Relaxed structures: NbPtSe2Te2

In NbPtSe2Te2, every Pt atom was replaced by Mo or Sn. Each began in the structure of NbPtSe2Te2, and the atoms and the lattice relaxed within its symmetry.

NbPtSe2Te2 (P2/m), unstable to distortion according to a learned potential, relaxed in PBE (VASP) (doubtful):
{"group": "P2/m", "cell": {"a": 6.585, "b": 3.705, "c": 6.586, "beta": 92.09}, "sites": [["Nb", "1a", 0, 0, 0], ["Pt", "1f", 0, 0.5, 0.5], ["Se", "2m", 0.2096, 0, 0.3403], ["Te", "2n", 0.2683, 0.5, 0.8279]]}

NbSnSe2Te2 (P2/m), held on the lattice of NbPtSe2Te2, relaxed in PBE (VASP):
{"group": "P2/m", "cell": {"a": 6.586, "b": 3.706, "c": 6.592, "beta": 92.06}, "sites": [["Nb", "1a", 0, 0, 0], ["Se", "2m", 0.3116, 0, 0.2418], ["Sn", "1e", 0.5, 0.5, 0], ["Te", "2n", 0.1527, 0.5, 0.7201]]}
